Relaxed structures: ScZrPd4Ga2

One point defect at a time was put into ScZrPd4Ga2: Zr vacancy; Sc-on-Zr antisite; Zr interstitial. The perfect cell has 32 atoms. Its lattice was held, and the atoms relaxed.

ScZrPd4Ga2 (P-6m2), relaxed in PBEsol:
{"group": "P-6m2", "cell": {"a": 4.261, "c": 8.485}, "sites": [["Ga", "2i", "2/3", "1/3", 0.246], ["Pd", "2g", 0, 0, 0.3372], ["Pd", "2h", "1/3", "2/3", 0.1657], ["Sc", "1a", 0, 0, 0], ["Zr", "1d", "1/3", "2/3", 0.5]]}

A neutral Zr vacancy in ScZrPd4Ga2 (P-6m2), 32-atom cell, relaxed in r2SCAN:
{"group": "P-6m2", "cell": {"a": 8.561, "c": 8.574}, "sites": [["Ga", "2g", 0, 0, 0.2589], ["Ga", "6n", 0.0011, 0.5006, 0.2496], ["Pd", "2h", "1/3", "2/3", 0.1701], ["Pd", "2i", "2/3", "1/3", 0.3383], ["Pd", "6n", 0.1653, 0.3306, 0.3356], ["Pd", "6n", 0.3349, 0.1674, 0.164], ["Sc", "1e", "2/3", "1/3", 0], ["Sc", "3j", 0.168, 0.3361, 0], ["Zr", "3k", 0.3324, 0.1662, 0.5]]}

A neutral Zr vacancy in ScZrPd4Ga2 (P-6m2), 32-atom cell, relaxed in PBEsol:
{"group": "P-6m2", "cell": {"a": 8.521, "c": 8.485}, "sites": [["Ga", "2i", "2/3", "1/3", 0.2575], ["Ga", "6n", 0.166, 0.3321, 0.2509], ["Pd", "2g", 0, 0, 0.17], ["Pd", "2h", "1/3", "2/3", 0.338], ["Pd", "6n", 0.0014, 0.5007, 0.1642], ["Pd", "6n", 0.3357, 0.1679, 0.3355], ["Sc", "1c", "1/3", "2/3", 0], ["Sc", "3j", 0.3301, 0.165, 0], ["Zr", "3k", 0.5009, 0.0017, 0.5]]}

A neutral Sc-on-Zr antisite in ScZrPd4Ga2 (P-6m2), 32-atom cell, relaxed in r2SCAN:
{"group": "P-6m2", "cell": {"a": 8.561, "c": 8.574}, "sites": [["Ga", "2g", 0, 0, 0.2463], ["Ga", "6n", 0.0003, 0.5002, 0.247], ["Pd", "2h", "1/3", "2/3", 0.166], ["Pd", "2i", "2/3", "1/3", 0.3375], ["Pd", "6n", 0.166, 0.3321, 0.3367], ["Pd", "6n", 0.3338, 0.1669, 0.1651], ["Sc", "1d", "1/3", "2/3", 0.5], ["Sc", "1e", "2/3", "1/3", 0], ["Sc", "3j", 0.1671, 0.3341, 0], ["Zr", "3k", 0.3325, 0.1662, 0.5]]}

A neutral Sc-on-Zr antisite in ScZrPd4Ga2 (P-6m2), 32-atom cell, relaxed in PBEsol:
{"group": "P-6m2", "cell": {"a": 8.521, "c": 8.485}, "sites": [["Ga", "2i", "2/3", "1/3", 0.2463], ["Ga", "6n", 0.1665, 0.333, 0.2476], ["Pd", "2g", 0, 0, 0.1659], ["Pd", "2h", "1/3", "2/3", 0.3371], ["Pd", "6n", 0.0005, 0.5002, 0.1651], ["Pd", "6n", 0.3345, 0.1673, 0.3364], ["Sc", "1b", 0, 0, 0.5], ["Sc", "1c", "1/3", "2/3", 0], ["Sc", "3j", 0.3323, 0.1662, 0], ["Zr", "3k", 0.5005, 0.001, 0.5]]}

A neutral Zr interstitial in ScZrPd4Ga2 (P-6m2), 32-atom cell, relaxed in r2SCAN:
{"group": "P3m1", "cell": {"a": 8.561, "c": 8.574}, "sites": [["Ga", "1c", "2/3", "1/3", 0.0729], ["Ga", "1c", "2/3", "1/3", 0.758], ["Ga", "3d", 0.1659, 0.3318, 0.7638], ["Ga", "3d", 0.168, 0.3359, 0.2477], ["Pd", "1a", 0, 0, 0.167], ["Pd", "1a", 0, 0, 0.827], ["Pd", "1b", "1/3", "2/3", 0.3357], ["Pd", "1b", "1/3", "2/3", 0.6872], ["Pd", "3d", 0.32, 0.16, 0.3404], ["Pd", "3d", 0.3386, 0.1693, 0.6613], ["Pd", "3d", 0.5015, 0.0031, 0.8516], ["Pd", "3d", 0.5067, 0.0133, 0.1821], ["Sc", "1b", "1/3", "2/3", 0.0143], ["Sc", "3d", 0.3069, 0.1534, 0.9998], ["Zr", "1a", 0, 0, 0.5033], ["Zr", "1c", "2/3", "1/3", 0.4143], ["Zr", "3d", 0.0286, 0.5143, 0.5187]]}

A neutral Zr interstitial in ScZrPd4Ga2 (P-6m2), 32-atom cell, relaxed in PBEsol:
{"group": "P3m1", "cell": {"a": 8.521, "c": 8.485}, "sites": [["Ga", "1a", 0, 0, 0.2449], ["Ga", "1a", 0, 0, 0.93], ["Ga", "3d", 0.001, 0.5005, 0.236], ["Ga", "3d", 0.5014, 0.0029, 0.7521], ["Pd", "1b", "1/3", "2/3", 0.1724], ["Pd", "1b", "1/3", "2/3", 0.8324], ["Pd", "1c", "2/3", "1/3", 0.3124], ["Pd", "1c", "2/3", "1/3", 0.6632], ["Pd", "3d", 0.1643, 0.3286, 0.3381], ["Pd", "3d", 0.1733, 0.3466, 0.6597], ["Pd", "3d", 0.3196, 0.1598, 0.8176], ["Pd", "3d", 0.3295, 0.1648, 0.1481], ["Sc", "1c", "2/3", "1/3", 0.9855], ["Sc", "3d", 0.18, 0.3599, 0.9996], ["Zr", "1a", 0, 0, 0.5881], ["Zr", "1b", "1/3", "2/3", 0.4965], ["Zr", "3d", 0.3605, 0.1803, 0.4817]]}
